Au2FeGeSe4 (Pmn21)

Au2FeGeSe4 was modelled from Cu2MnGeSe4 (Pmn21) by replacing Mn by Fe, then replacing Cu by Au.

How was it computed?
We optimised the atoms and lattice with plane-wave PBEsol in VASP, keeping the symmetry. We then ran r2SCAN (GPAW) on the result. For comparison we relaxed it with the machine-learned potential PET-OMat-S.

Computing times, on virtual CPUs of a shared AMD EPYC server
Method | k-points | One run
PBEsol (VASP) | 4×5×5 | not given
r2SCAN (GPAW) | 4×5×5 | 13 min on 8 CPUs
mBEEF (VASP) | 4×5×5 | not given
HSE06 (VASP) | 2×3×3 | not given
PET-OMat-S | n/a | under 1 s on 1 CPU
One run is the wall time to compute the 16-atom cell from scratch, at fixed geometry with those k-points, plus any analysis of its bands, orbitals and charges, which differs between methods.

The density of states is a broadened average over interpolated bands, and can be 20% or more from the value at the Fermi level itself. Bulk Au2FeGeSe4 was computed with parallel spins. At its relaxed geometry under PBEsol, one antiparallel start ends about 20 meV per magnetic atom lower, so the moment, gap and stability given are not the ground state's.

Where are the atoms?
The crystal is orthorhombic (Pmn21). Its primitive cell in POSCAR format:
Au2FeGeSe4
1.0
7.6353 0 0
0 7.3255 0
0 0 6.523
Fe Au Ge Se
2 4 2 8
Direct
0 0.6708 0.5816
0.5 0.3292 0.0816
0.1938 0.747 0.9499
0.3062 0.253 0.4499
0.8062 0.747 0.9499
0.6938 0.253 0.4499
0 0.3198 0.008
0.5 0.6802 0.508
0 0.6065 0.2156
0.5 0.3935 0.7156
0 0.3437 0.6334
0.5 0.6563 0.1334
0.2523 0.1331 0.1014
0.2477 0.8669 0.6014
0.7477 0.1331 0.1014
0.7523 0.8669 0.6014

What does the calculation predict?
Method | Formation energy (eV/atom) | Spin moment per atom (μB) | Volume per atom (Å³) | Density of states within 0.4 eV of E_F (states/eV per atom)
PBEsol | −0.051 | 0.43 | 22.80 | 0.50
PET-OMat-S | −0.098 | n/a | 26.45 | n/a
r2SCAN | n/a | 0.46 | n/a | 0.28

It has no band gap in PBEsol, and the states at the Fermi level are mainly Fe d. PBEsol+DMFT in the program w2dynamics has no result, as it moved more charge than its fixed density allows.

What is known of its stability?
At 0 K, PET-OMat-S finds almost no stiffness against one strain.